Crystal record: Lu2Mn3Si6 (Cmmm)

The starting structure is that of Lu2Ni3B6 (Cmmm), with Ni replaced by Mn, and B replaced by Si.

VASP relaxed the atoms and the lattice in PBE, with PBE PAW potentials (Si, Mn_pv, Lu_3), a 520 eV cutoff, Gaussian smearing of 0.1 eV and 4×4×8 k-points along the computed cell's own vectors. The spins are collinear and spin–orbit coupling is left out, so no moment has an orbital part. An atom's moment is the part within a sphere round it, so the atoms' moments needn't add up to the cell's. In a test, such moments on V to Ni lay typically 0.2 to 0.4 μB from measured ordered moments. In a test, a search of spin orders like the one below ended with antiparallel spins for three in four known antiferromagnets, and with parallel ones for seven in eight ferromagnets.

Computing times, on virtual CPUs of a shared Intel Xeon server
Method | k-points | Work | Runs | Total CPU time
PBE (VASP) | 4×4×8 | 1 cell of 11 atoms, relaxed | 7 | 6.1 h
A total includes any relaxation, mostly from another method's geometry, and further runs for band edges, spin states, other properties or references, whose cells and meshes can differ.

A machine-learned potential finds that the relaxed structure, once disturbed, distorts and gains about 16 meV per atom or more. The PBE formation energy is against the pure elements, each relaxed by the same method, and has no fitted corrections. In a test on known compounds, such values lay typically 0.05 eV per atom from measured enthalpies, and over 0.18 in one case of ten. It doesn't show whether the crystal is stable against other compounds.

The crystal is orthorhombic, Cmmm (No. 65), with a = 9.393 Å, b = 10.509 Å, c = 3.574 Å. These and the sites are of the conventional cell, and the computed one has 11 atoms.

Element | Site | Position | Spin moment in PBE (μB)
Si | 4h | 0.3819, 0, 1/2 | −0.02
Si | 8q | 0.1923, 0.1520, 1/2 | −0.03
Mn | 4g | 0.2155, 0, 0 | 1.43
Mn | 2d | 0, 0, 1/2 | 2.62
Lu | 4i | 0, 0.2870, 0 | −0.07

Property | Method and value
Net spin moment of the 11-atom cell | PBE gives 5.19 μB
Formation energy | PBE gives −0.306 eV/atom
Volume | PBE gives 16.03 Å³ per atom

In PBE the state given has parallel spins, and no gap or one of under 0.1 eV. Its spins started with sizes of 4 μB on Mn. The crystal was first relaxed from a start with parallel spins, and two other patterns of signs were then tried at that geometry. The first state is the one given. The nearest other had antiparallel spins that cancel, and lay 8 meV per atom of Mn above it. So small a difference leaves the true order open. The relaxation kept the symmetry of the atoms and their starting spins. Any distortions of under 0.02 Å were then averaged out.